Trigonal Zr2TiMoS8 from first principles

This crystal was derived from Zr2TiVS8 (P-3m1; itself made from ZrTiS4 by substitution) by replacing V by Mo.

The geometry is from r2SCAN+D3(BJ) (VASP, 500 eV cutoff) under symmetry constraints. Single-point runs followed with the hybrid HSE06+D3(BJ) (VASP).

Computing times, on virtual CPUs of a shared AMD EPYC server
Method | k-points | One run
r2SCAN+D3(BJ) (VASP) | 10×10×2 | not given
r2SCAN+D3(BJ) (GPAW) | 10×10×2 | 18 min on 8 CPUs
HSE06+D3(BJ) (VASP) | 10×10×2 | not given
PBEsol+DMFT (w2dynamics) | 12×12×2 | not given
One run is the wall time to compute the 12-atom cell from scratch, at fixed geometry with those k-points, plus any analysis of its bands, orbitals and charges, which differs between methods. HSE06+D3(BJ) (VASP) takes its exact exchange from every second k-point along each axis. DMFT's k-points and times are for primitive cells, which can have fewer atoms, and one run covers its bands and all the iterations of its loop.

A machine-learned potential finds that this structure, once disturbed, distorts and gains at least 30 meV per atom. The formation energy's elemental references include the S8 molecule. HSE06+D3(BJ) tends to make a metal's bands too wide and its moments too large, so a GGA is often nearer to measurement. The density of states is a broadened average over interpolated bands, and can be 20% or more from the value at the Fermi level itself.

The crystal is trigonal, P-3m1 (No. 164), with a = 3.506 Å, c = 23.058 Å. Its sites are S 2d (2/3, 1/3, 0.4408), 2d (2/3, 1/3, 0.1835), 2d (1/3, 2/3, 0.3150), 2d (1/3, 2/3, 0.0610); Ti 1b (0, 0, 1/2); Mo 1a (0, 0, 0); Zr 2c (0, 0, 0.2494).

Property | r2SCAN+D3(BJ) | HSE06+D3(BJ)
Formation energy (eV/atom) | −1.450 | n/a
Volume per atom (Å³) | 20.45 | n/a
Density of states within 0.4 eV of E_F (states/eV per atom) | 0.27 | 0.13

It has no band gap in r2SCAN+D3(BJ). It has none in HSE06+D3(BJ) either. Dynamical mean-field theory (PBEsol+DMFT in w2dynamics; U = 3.2 eV and J = 0.53 eV on Mo d; a static U of 3 eV on S p) describes the paramagnet at 600 K. Such results depend on U and J, and some true Mott insulators stay metals. The paramagnet is a Fermi liquid. It has a mass enhancement of 1.4 and no large unscreened d moment.